Relaxed structures: BiSbSTe2

One point defect at a time was put into BiSbSTe2: Sb-on-S antisite; Sb-on-Bi antisite; Te interstitial. The perfect cell has 35 atoms. Its lattice was held, and the atoms relaxed.

A neutral Sb-on-S antisite in BiSbSTe2 (R3m), 35-atom cell, relaxed in PBE+D3(BJ) (VASP):
{"group": "R3", "cell": {"a": 11.096, "c": 29.137}, "sites": [["Bi", "3a", 0, 0, 0.3916], ["Bi", "9b", 0.0495, 0.8037, 0.0603], ["Bi", "9b", 0.1413, 0.4287, 0.3904], ["S", "9b", 0.0487, 0.8097, 0.6648], ["S", "9b", 0.1424, 0.428, 0.9979], ["Sb", "3a", 0, 0, 0.6067], ["Sb", "3a", 0, 0, 0.9978], ["Sb", "9b", 0.0451, 0.807, 0.275], ["Sb", "9b", 0.1393, 0.4228, 0.6067], ["Te", "3a", 0, 0, 0.2158], ["Te", "3a", 0, 0, 0.7863], ["Te", "9b", 0.0489, 0.8107, 0.8815], ["Te", "9b", 0.0589, 0.8213, 0.4563], ["Te", "9b", 0.1426, 0.4273, 0.7878], ["Te", "9b", 0.1548, 0.4288, 0.2131]]}

A neutral Sb-on-Bi antisite in BiSbSTe2 (R3m), 35-atom cell, relaxed in PBE+D3(BJ) (VASP):
{"group": "R3", "cell": {"a": 11.096, "c": 29.137}, "sites": [["Bi", "9b", 0.0492, 0.8104, 0.2], ["Bi", "9b", 0.1424, 0.4281, 0.5333], ["S", "3a", 0, 0, 0.1409], ["S", "9b", 0.0483, 0.8094, 0.8076], ["S", "9b", 0.144, 0.4301, 0.1413], ["Sb", "3a", 0, 0, 0.5334], ["Sb", "3a", 0, 0, 0.7518], ["Sb", "9b", 0.0472, 0.8095, 0.4188], ["Sb", "9b", 0.1416, 0.4286, 0.752], ["Te", "3a", 0, 0, 0.359], ["Te", "3a", 0, 0, 0.9294], ["Te", "9b", 0.0462, 0.8149, 0.5948], ["Te", "9b", 0.0463, 0.8083, 0.0255], ["Te", "9b", 0.1429, 0.4281, 0.3591], ["Te", "9b", 0.1437, 0.4279, 0.9294]]}

A neutral Te interstitial in BiSbSTe2 (R3m), 35-atom cell, relaxed in PBE+D3(BJ) (VASP):
36
Lattice="-2.0969 10.8959 0 8.3877 7.264 0 4.1938 -4.8426 -9.7125" pbc="T T T"
Te 6.183 6.037 -9.668
S 8.227 9.694 -9.686
S 6.214 -1.183 -9.618
S 4.114 2.433 -9.634
S 8.221 2.395 -9.641
S 12.469 2.418 -9.615
S 11.388 6.154 -9.605
Sb 8.237 12.104 -8.061
Sb 6.136 1.175 -8.02
Sb 10.437 8.409 -7.991
Sb 4.006 4.725 -7.925
Sb 6.245 8.562 -7.926
Sb 4.343 -2.558 -7.793
Sb 8.163 4.677 -7.668
Te 1.825 3.525 -6.286
Te 4.107 -0.032 -6.199
Te 8.312 7.253 -6.206
Te 6.16 11.013 -6.234
Te 8.419 14.442 -6.193
Te 5.963 3.474 -6.102
Te 4.344 7.132 -6.128
Te 2.2 6.066 -3.774
Te 6.235 13.535 -3.672
Te 3.824 2.536 -3.622
Te 4.07 9.689 -3.61
Te 8.125 9.716 -3.61
Te 1.943 -1.178 -3.474
Te 6.239 6.057 -3.414
Bi 3.981 12.303 -2.054
Bi 0.032 4.996 -2.041
Bi 1.998 8.401 -1.819
Bi 1.822 1.303 -1.719
Bi 6.1 8.496 -1.67
Bi 4.069 4.867 -1.644
Bi 6.201 15.775 -1.558
S 5.143 10.769 -0.023
